Relaxed structures: BaSrRu2O6

In BaSrRu2O6, one O atom in 18 (site 2 of 4) was replaced by N or Cl. All runs used one cell of 30 atoms, in which the atoms and the lattice relaxed.

BaSrRu2O6 (Amm2), spin-polarized, relaxed in r2SCAN (doubtful):
{"group": "Amm2", "cell": {"a": 7.601, "b": 3.222, "c": 10.48}, "sites": [["Ba", "2b", 0.5, 0, 0.2485], ["O", "2a", 0, 0, 0.0586], ["O", "2b", 0.5, 0, 0.9528], ["O", "4c", 0.1987, 0, 0.3809], ["O", "4c", 0.2838, 0, 0.6161], ["Ru", "4c", 0.245, 0, 0.9991], ["Sr", "2a", 0, 0, 0.7478]]}

N substituting for O (site 2 of 4) in BaSrRu2O6 (Amm2), 1 in 18, spin-polarized, relaxed in PBE:
{"group": "Amm2", "cell": {"a": 7.54, "b": 9.845, "c": 10.483}, "sites": [["Ba", "2b", 0.5, 0, 0.2427], ["Ba", "4e", 0.5, 0.1662, 0.7532], ["N", "2a", 0, 0, 0.026], ["O", "2b", 0.5, 0, 0.9549], ["O", "4c", 0.1997, 0, 0.3835], ["O", "4c", 0.2833, 0, 0.6171], ["O", "4d", 0, 0.1677, 0.5562], ["O", "4e", 0.5, 0.1641, 0.4604], ["O", "8f", 0.2007, 0.1715, 0.8808], ["O", "8f", 0.2817, 0.1674, 0.1171], ["Ru", "4c", 0.2335, 0, 0.0011], ["Ru", "8f", 0.2486, 0.1658, 0.4989], ["Sr", "2a", 0, 0, 0.7457], ["Sr", "4d", 0, 0.1682, 0.2503]]}

N substituting for O (site 2 of 4) in BaSrRu2O6 (Amm2), 1 in 18, spin-polarized, relaxed in r2SCAN (doubtful):
{"group": "Amm2", "cell": {"a": 7.594, "b": 9.618, "c": 10.508}, "sites": [["Ba", "2b", 0.5, 0, 0.2385], ["Ba", "4e", 0.5, 0.1664, 0.7569], ["N", "2a", 0, 0, 0.0244], ["O", "2b", 0.5, 0, 0.9593], ["O", "4c", 0.1989, 0, 0.3754], ["O", "4c", 0.2838, 0, 0.6243], ["O", "4d", 0, 0.1617, 0.5608], ["O", "4e", 0.5, 0.1586, 0.4536], ["O", "8f", 0.2, 0.1772, 0.8816], ["O", "8f", 0.2804, 0.1723, 0.1152], ["Ru", "4c", 0.2311, 0, 0.0014], ["Ru", "8f", 0.2457, 0.162, 0.5], ["Sr", "2a", 0, 0, 0.7507], ["Sr", "4d", 0, 0.1677, 0.2474]]}

Cl substituting for O (site 2 of 4) in BaSrRu2O6 (Amm2), 1 in 18, spin-polarized, relaxed in PBE:
{"group": "Amm2", "cell": {"a": 7.777, "b": 9.82, "c": 10.597}, "sites": [["Ba", "2b", 0.5, 0, 0.2538], ["Ba", "4e", 0.5, 0.169, 0.7403], ["Cl", "2a", 0, 0, 0.0687], ["O", "2b", 0.5, 0, 0.9409], ["O", "4c", 0.2008, 0, 0.3848], ["O", "4c", 0.2834, 0, 0.6166], ["O", "4d", 0, 0.1702, 0.5537], ["O", "4e", 0.5, 0.1659, 0.4548], ["O", "8f", 0.2067, 0.1669, 0.8806], ["O", "8f", 0.2916, 0.1653, 0.1122], ["Ru", "4c", 0.2722, 0, 0.9902], ["Ru", "8f", 0.2482, 0.168, 0.5001], ["Sr", "2a", 0, 0, 0.7367], ["Sr", "4d", 0, 0.1746, 0.2738]]}

Cl substituting for O (site 2 of 4) in BaSrRu2O6 (Amm2), 1 in 18, spin-polarized, relaxed in r2SCAN (doubtful):
{"group": "Amm2", "cell": {"a": 7.796, "b": 9.708, "c": 10.539}, "sites": [["Ba", "2b", 0.5, 0, 0.2537], ["Ba", "4e", 0.5, 0.1687, 0.74], ["Cl", "2a", 0, 0, 0.0633], ["O", "2b", 0.5, 0, 0.9443], ["O", "4c", 0.1998, 0, 0.3824], ["O", "4c", 0.2812, 0, 0.6182], ["O", "4d", 0, 0.17, 0.5577], ["O", "4e", 0.5, 0.1657, 0.4549], ["O", "8f", 0.2066, 0.1686, 0.8801], ["O", "8f", 0.2909, 0.1662, 0.1126], ["Ru", "4c", 0.2732, 0, 0.9901], ["Ru", "8f", 0.2469, 0.1677, 0.5002], ["Sr", "2a", 0, 0, 0.7399], ["Sr", "4d", 0, 0.1743, 0.2703]]}
